Relaxed structures: Cs2NaAlH6

In Cs2NaAlH6, every Na atom was replaced by Li, Ag or In. Each began in the structure of Cs2NaAlH6, and the atoms and the lattice relaxed within its symmetry.

Cs2NaAlH6 (Fm-3m), relaxed in PBEsol (Quantum ESPRESSO):
{"group": "Fm-3m", "cell": {"a": 8.464}, "sites": [["Al", "4a", 0, 0, 0], ["Cs", "8c", 0.25, 0.25, 0.25], ["H", "24e", 0, 0, 0.2118], ["Na", "4b", 0, 0, 0.5]]}

Cs2InAlH6 (Fm-3m), unstable to distortion according to a learned potential, relaxed in PBEsol (Quantum ESPRESSO):
{"group": "Fm-3m", "cell": {"a": 8.626}, "sites": [["Al", "4a", 0, 0, 0], ["Cs", "8c", 0.25, 0.25, 0.25], ["H", "24e", 0, 0, 0.2079], ["In", "4b", 0, 0, 0.5]]}
